Relaxed structures: Au14AgAl

One point defect at a time was put into Au14AgAl: Al-on-Au antisite (site 3 of 5); Au vacancy (site 4 of 5). The perfect cell has 32 atoms. Its lattice was held, and the atoms relaxed.

A neutral Al-on-Au antisite (site 3 of 5) in Au14AgAl (P4/mmm), 32-atom cell, relaxed in r2SCAN (VASP):
{"group": "Fmmm", "cell": {"a": 11.622, "b": 11.622, "c": 16.445}, "sites": [["Ag", "8c", 0, 0.25, 0.25], ["Al", "4b", 0, 0, 0.5], ["Al", "8d", 0.25, 0, 0.25], ["Au", "4a", 0, 0, 0], ["Au", "8e", 0.25, 0.25, 0], ["Au", "8f", 0.25, 0.25, 0.25], ["Au", "8g", 0.2408, 0, 0.5], ["Au", "8h", 0, 0.2419, 0.5], ["Au", "8i", 0, 0, 0.2477], ["Au", "32p", 0.1248, 0.1224, 0.3726], ["Au", "32p", 0.1273, 0.1232, 0.1263]]}

A neutral Al-on-Au antisite (site 3 of 5) in Au14AgAl (P4/mmm), 32-atom cell, relaxed in PBEsol (VASP):
{"group": "Fmmm", "cell": {"a": 11.502, "b": 11.502, "c": 16.288}, "sites": [["Ag", "8c", 0, 0.25, 0.25], ["Al", "4b", 0, 0, 0.5], ["Al", "8d", 0.25, 0, 0.25], ["Au", "4a", 0, 0, 0], ["Au", "8e", 0.25, 0.25, 0], ["Au", "8f", 0.25, 0.25, 0.25], ["Au", "8g", 0.2426, 0, 0.5], ["Au", "8h", 0, 0.2436, 0.5], ["Au", "8i", 0, 0, 0.2481], ["Au", "32p", 0.1248, 0.1228, 0.373], ["Au", "32p", 0.1268, 0.1235, 0.1261]]}

A neutral Au vacancy (site 4 of 5) in Au14AgAl (P4/mmm), 32-atom cell, relaxed in r2SCAN (VASP):
{"group": "Fmmm", "cell": {"a": 11.622, "b": 11.622, "c": 16.445}, "sites": [["Ag", "8h", 0, 0.2463, 0.5], ["Al", "8g", 0.2454, 0, 0.5], ["Au", "4a", 0, 0, 0], ["Au", "8c", 0, 0.25, 0.25], ["Au", "8d", 0.25, 0, 0.25], ["Au", "8e", 0.25, 0.25, 0], ["Au", "8f", 0.25, 0.25, 0.25], ["Au", "8i", 0, 0, 0.2527], ["Au", "32p", 0.1246, 0.1198, 0.3822], ["Au", "32p", 0.1263, 0.124, 0.1229]]}

A neutral Au vacancy (site 4 of 5) in Au14AgAl (P4/mmm), 32-atom cell, relaxed in PBEsol (VASP):
{"group": "Fmmm", "cell": {"a": 11.502, "b": 11.502, "c": 16.288}, "sites": [["Ag", "8h", 0, 0.2456, 0.5], ["Al", "8g", 0.2441, 0, 0.5], ["Au", "4a", 0, 0, 0], ["Au", "8c", 0, 0.25, 0.25], ["Au", "8d", 0.25, 0, 0.25], ["Au", "8e", 0.25, 0.25, 0], ["Au", "8f", 0.25, 0.25, 0.25], ["Au", "8i", 0, 0, 0.2514], ["Au", "32p", 0.1244, 0.1206, 0.3806], ["Au", "32p", 0.1262, 0.1243, 0.1229]]}
